Relaxed structures: VSiC2

Films of VSiC2 with (11-20) faces were cut to different thicknesses. Each has the bulk's composition, and bare surfaces. Indices refer to the conventional cell of the ordered crystal (R3m). The in-plane lattice was held at the bulk's, and all atoms relaxed.

The (11-20) surface of VSiC2 (R3m), 9.2 Å film, relaxed in PBEsol (VASP):
24
Lattice="5.5474 -0.0004 0 -1.7149 5.0601 0 0 0 20.7049" pbc="T T F"
C 4.632 0.615 6.471
C 0.935 3.184 6.536
V -0.786 2.488 6.63
Si 1.315 4.918 6.815
V 0.01 0.082 8.027
C 1.922 0.66 8.041
Si 1.834 2.508 8.004
C 3.639 3.221 8.011
V -0.857 2.561 9.524
C 4.553 0.636 9.611
C 1.037 3.173 9.585
Si 1.029 5.046 9.602
C 1.894 0.643 11.12
Si 1.886 2.516 11.103
C 3.695 3.166 11.094
V 0 0.031 11.181
C 4.497 0.691 12.694
V -0.847 2.612 12.677
C 1.065 3.19 12.664
Si 0.977 5.038 12.701
Si 2.173 2.388 13.89
V -1.643 5.018 14.075
C 1.792 0.654 14.169
C 3.775 3.145 14.234
